Relaxed structures: La2Pd2O5

In La2Pd2O5, a fraction x of the La atoms was replaced by Y. Every composition used one cell of 18 atoms with 4 of these sites, and the atoms and the lattice relaxed.

La2Pd2O5 (P42/m), relaxed in SCAN+rVV10 (VASP):
{"group": "P4_2/m", "cell": {"a": 6.678, "c": 5.601}, "sites": [["La", "4j", 0.107, 0.2631, 0], ["O", "2e", 0, 0, 0.25], ["O", "8k", 0.2014, 0.5948, 0.2426], ["Pd", "4j", 0.3095, 0.4052, 0.5]]}

La2Pd2O5 (P42/m), relaxed in r2SCAN+D3(BJ)-ATM (our DFT code):
{"group": "P4_2/m", "cell": {"a": 6.692, "c": 5.615}, "sites": [["La", "4j", 0.1077, 0.2634, 0], ["O", "2e", 0, 0, 0.25], ["O", "8k", 0.2012, 0.5942, 0.2424], ["Pd", "4j", 0.31, 0.4048, 0.5]]}

La3YPd4O10 (Pm), relaxed in PBEsol (our DFT code):
{"group": "Pm", "cell": {"a": 6.565, "b": 5.543, "c": 6.591, "beta": 90.24}, "sites": [["La", "1a", 0.265, 0, 0.1041], ["La", "1b", 0.1065, 0.5, 0.7356], ["La", "1b", 0.8891, 0.5, 0.2598], ["O", "2c", 0.1989, 0.2581, 0.4054], ["O", "2c", 0.4131, 0.2377, 0.8044], ["O", "2c", 0.5954, 0.2384, 0.1937], ["O", "2c", 0.7986, 0.2489, 0.605], ["O", "2c", 0.9894, 0.2458, 0.9951], ["Pd", "1a", 0.312, 0, 0.5962], ["Pd", "1a", 0.6904, 0, 0.4048], ["Pd", "1b", 0.4051, 0.5, 0.3065], ["Pd", "1b", 0.5973, 0.5, 0.6957], ["Y", "1a", 0.7437, 0, 0.8901]]}

LaYPd2O5 (Pm), relaxed in PBEsol (our DFT code):
{"group": "Pm", "cell": {"a": 6.477, "b": 5.507, "c": 6.545, "beta": 90.74}, "sites": [["La", "1a", 0.2636, 0, 0.1081], ["La", "1b", 0.1028, 0.5, 0.7337], ["O", "2c", 0.1897, 0.2623, 0.402], ["O", "2c", 0.4129, 0.2361, 0.8054], ["O", "2c", 0.6068, 0.2475, 0.1961], ["O", "2c", 0.8021, 0.2518, 0.6026], ["O", "2c", 0.9863, 0.25, 0.0034], ["Pd", "1a", 0.3065, 0, 0.5949], ["Pd", "1a", 0.6968, 0, 0.4044], ["Pd", "1b", 0.4045, 0.5, 0.3059], ["Pd", "1b", 0.5975, 0.5, 0.6954], ["Y", "1a", 0.7409, 0, 0.8915], ["Y", "1b", 0.8916, 0.5, 0.2472]]}

LaYPd2O5 (Pm), relaxed in SCAN+rVV10 (VASP):
{"group": "Pm", "cell": {"a": 6.506, "b": 5.529, "c": 6.562, "beta": 90.67}, "sites": [["La", "1a", 0.262, 0, 0.1071], ["La", "1b", 0.1018, 0.5, 0.7346], ["O", "2c", 0.1906, 0.2624, 0.401], ["O", "2c", 0.4121, 0.2361, 0.8044], ["O", "2c", 0.6079, 0.2474, 0.1963], ["O", "2c", 0.8016, 0.2521, 0.603], ["O", "2c", 0.9864, 0.25, 0.0036], ["Pd", "1a", 0.3054, 0, 0.5946], ["Pd", "1a", 0.6985, 0, 0.4043], ["Pd", "1b", 0.4051, 0.5, 0.3044], ["Pd", "1b", 0.5973, 0.5, 0.6957], ["Y", "1a", 0.7394, 0, 0.8938], ["Y", "1b", 0.8931, 0.5, 0.2489]]}

LaYPd2O5 (Pm), relaxed in r2SCAN+D3(BJ)-ATM (our DFT code):
{"group": "Pm", "cell": {"a": 6.509, "b": 5.543, "c": 6.577, "beta": 90.76}, "sites": [["La", "1a", 0.2629, 0, 0.108], ["La", "1b", 0.1024, 0.5, 0.7338], ["O", "2c", 0.1904, 0.2626, 0.4013], ["O", "2c", 0.4127, 0.2359, 0.8048], ["O", "2c", 0.6077, 0.2473, 0.1964], ["O", "2c", 0.8016, 0.2518, 0.6033], ["O", "2c", 0.9858, 0.2501, 0.0036], ["Pd", "1a", 0.3059, 0, 0.595], ["Pd", "1a", 0.6983, 0, 0.4043], ["Pd", "1b", 0.4048, 0.5, 0.3047], ["Pd", "1b", 0.5977, 0.5, 0.6962], ["Y", "1a", 0.7402, 0, 0.892], ["Y", "1b", 0.8913, 0.5, 0.2472]]}

LaY3Pd4O10 (Pm), relaxed in PBEsol (our DFT code):
{"group": "Pm", "cell": {"a": 6.431, "b": 5.468, "c": 6.436, "beta": 90.15}, "sites": [["La", "1b", 0.2649, 0.5, 0.1069], ["O", "2c", 0.1855, 0.2323, 0.4084], ["O", "2c", 0.3976, 0.2538, 0.8032], ["O", "2c", 0.6097, 0.2534, 0.193], ["O", "2c", 0.8097, 0.2433, 0.6043], ["O", "2c", 0.9924, 0.2455, 0.9952], ["Pd", "1a", 0.4046, 0, 0.3061], ["Pd", "1a", 0.5965, 0, 0.6964], ["Pd", "1b", 0.2986, 0.5, 0.5959], ["Pd", "1b", 0.7025, 0.5, 0.4044], ["Y", "1a", 0.1001, 0, 0.7386], ["Y", "1a", 0.8957, 0, 0.252], ["Y", "1b", 0.7477, 0.5, 0.8914]]}

Y2Pd2O5 (P42/m), relaxed in r2SCAN (our DFT code):
{"group": "P4_2/m", "cell": {"a": 6.405, "c": 5.465}, "sites": [["O", "2e", 0, 0, 0.25], ["O", "8k", 0.1891, 0.6065, 0.2416], ["Pd", "4j", 0.297, 0.4046, 0.5], ["Y", "4j", 0.1028, 0.2557, 0]]}

Y2Pd2O5 (P42/m), relaxed in SCAN+rVV10 (VASP):
{"group": "P4_2/m", "cell": {"a": 6.378, "c": 5.454}, "sites": [["O", "2e", 0, 0, 0.25], ["O", "8k", 0.1887, 0.6051, 0.2413], ["Pd", "4j", 0.2972, 0.4043, 0.5], ["Y", "4j", 0.1032, 0.2561, 0]]}

Y2Pd2O5 (P42/m), relaxed in r2SCAN+D3(BJ)-ATM (our DFT code):
{"group": "P4_2/m", "cell": {"a": 6.386, "c": 5.456}, "sites": [["O", "2e", 0, 0, 0.25], ["O", "8k", 0.1885, 0.6058, 0.2415], ["Pd", "4j", 0.297, 0.4041, 0.5], ["Y", "4j", 0.1031, 0.256, 0]]}
